Relaxed structures: InGaAl3P5

Films of InGaAl3P5 with (100) faces were cut to different thicknesses. Each has the bulk's composition, and bare surfaces. Indices refer to the conventional cell of the ordered crystal (Imm2). On the tetragonal axes of the simpler crystal in which Al and Ga aren't told apart, (100) is of the type {100}. The in-plane lattice was held at the bulk's, and all atoms relaxed.

The (100) surface of InGaAl3P5 (Imm2), 3.9 Å film, relaxed in HSE06:
20
Lattice="3.9279 0 0 0 27.8002 0 0 0 14.9601" pbc="T T F"
P 0 7.123 6.173
P 0 23.492 6.225
P 0 18.49 6.318
P 0 12.786 6.39
P 0 1.756 6.515
Al 1.964 7.968 7.122
Al 1.964 13.752 7.181
In 1.964 24.659 7.165
Al 1.964 19.325 7.268
Ga 1.964 2.701 7.353
Ga 0 16.601 7.607
Al 0 5.424 7.692
In 0 10.758 7.795
Al 0 21.868 7.838
Al 0 27.652 7.779
P 1.964 15.656 8.445
P 1.964 4.59 8.642
P 1.964 26.686 8.57
P 1.964 9.592 8.735
P 1.964 21.023 8.787

The (100) surface of InGaAl3P5 (Imm2), 3.9 Å film, relaxed in PBEsol:
20
Lattice="3.9205 0 0 0 27.7116 0 0 0 14.9601" pbc="T T F"
P 0 7.09 6.063
P 0 23.317 6.205
P 0 18.543 6.277
P 0 12.707 6.474
P 0 1.838 6.586
Al 1.96 7.881 7.084
In 1.96 24.496 7.139
Al 1.96 13.697 7.243
Al 1.96 19.299 7.315
Ga 1.96 2.762 7.444
Ga 0 16.618 7.516
Al 0 5.443 7.645
Al 0 27.553 7.717
In 0 10.641 7.821
Al 0 21.736 7.876
P 1.96 15.694 8.374
P 1.96 26.563 8.486
P 1.96 4.687 8.683
P 1.96 9.461 8.755
P 1.96 20.946 8.897

The (100) surface of InGaAl3P5 (Imm2), 3.9 Å film, relaxed in r2SCAN:
20
Lattice="3.9275 0 0 0 27.8096 0 0 0 14.9601" pbc="T T F"
P 0 7.126 6.172
P 0 23.49 6.222
P 0 18.498 6.324
P 0 12.789 6.4
P 0 1.765 6.529
Al 1.964 7.972 7.115
Al 1.964 13.755 7.183
In 1.964 24.661 7.161
Al 1.964 19.333 7.269
Ga 1.964 2.707 7.357
Ga 0 16.612 7.603
Al 0 5.429 7.691
In 0 10.756 7.799
Al 0 21.877 7.845
Al 0 27.66 7.777
P 1.964 15.669 8.431
P 1.964 4.593 8.636
P 1.964 26.694 8.56
P 1.964 9.585 8.738
P 1.964 21.031 8.788

The (100) surface of InGaAl3P5 (Imm2), 5.9 Å film, relaxed in HSE06:
30
Lattice="3.9279 0 0 0 27.8002 0 0 0 16.9202" pbc="T T F"
P 0 12.727 6.219
P 0 18.058 6.331
P 0 23.383 6.303
P 0 1.463 6.354
P 0 6.921 6.354
Al 1.964 13.831 6.818
In 1.964 24.794 6.791
Ga 1.964 2.617 6.885
Al 1.964 8.054 6.877
Al 1.964 19.192 6.86
Al 0 0.3 8.46
P 1.964 4.384 8.46
Al 0 5.765 8.46
P 1.964 9.796 8.46
In 0 11.413 8.46
P 1.964 15.526 8.46
Ga 0 16.917 8.46
P 1.964 20.927 8.46
Al 0 22.315 8.46
P 1.964 26.728 8.46
Ga 1.964 2.617 10.036
Al 1.964 8.054 10.044
Al 1.964 13.831 10.102
Al 1.964 19.192 10.06
In 1.964 24.794 10.129
P 0 1.463 10.566
P 0 6.921 10.567
P 0 18.058 10.59
P 0 23.383 10.617
P 0 12.727 10.701

The (100) surface of InGaAl3P5 (Imm2), 5.9 Å film, relaxed in PBEsol:
30
Lattice="3.9205 0 0 0 27.7116 0 0 0 16.9202" pbc="T T F"
P 0 12.679 6.207
P 0 1.456 6.343
P 0 6.89 6.34
P 0 17.978 6.319
P 0 23.295 6.291
Al 1.96 13.787 6.83
In 1.96 24.705 6.812
Ga 1.96 2.601 6.904
Al 1.96 8.028 6.892
Al 1.96 19.119 6.87
Al 0 0.319 8.46
P 1.96 4.379 8.46
Al 0 5.765 8.46
P 1.96 9.787 8.46
In 0 11.406 8.46
P 1.96 15.496 8.46
Ga 0 16.884 8.46
P 1.96 20.867 8.46
Al 0 22.258 8.46
P 1.96 26.653 8.46
Ga 1.96 2.601 10.016
Al 1.96 8.028 10.028
Al 1.96 13.787 10.09
Al 1.96 19.119 10.05
In 1.96 24.705 10.108
P 0 1.456 10.577
P 0 6.89 10.581
P 0 17.978 10.602
P 0 23.295 10.629
P 0 12.679 10.714

The (100) surface of InGaAl3P5 (Imm2), 5.9 Å film, relaxed in r2SCAN:
30
Lattice="3.9275 0 0 0 27.8096 0 0 0 16.9202" pbc="T T F"
P 0 12.741 6.216
P 0 18.055 6.331
P 0 23.381 6.304
P 0 1.473 6.356
P 0 6.929 6.355
Al 1.964 13.843 6.81
In 1.964 24.798 6.793
Ga 1.964 2.619 6.889
Al 1.964 8.063 6.872
Al 1.964 19.19 6.853
Al 0 0.304 8.46
P 1.964 4.385 8.46
Al 0 5.767 8.46
P 1.964 9.801 8.46
In 0 11.425 8.46
P 1.964 15.532 8.46
Ga 0 16.92 8.46
P 1.964 20.921 8.46
Al 0 22.309 8.46
P 1.964 26.741 8.46
Ga 1.964 2.619 10.031
Al 1.964 8.063 10.049
Al 1.964 13.843 10.11
Al 1.964 19.19 10.067
In 1.964 24.798 10.128
P 0 1.473 10.564
P 0 6.929 10.565
P 0 18.055 10.589
P 0 23.381 10.617
P 0 12.741 10.704
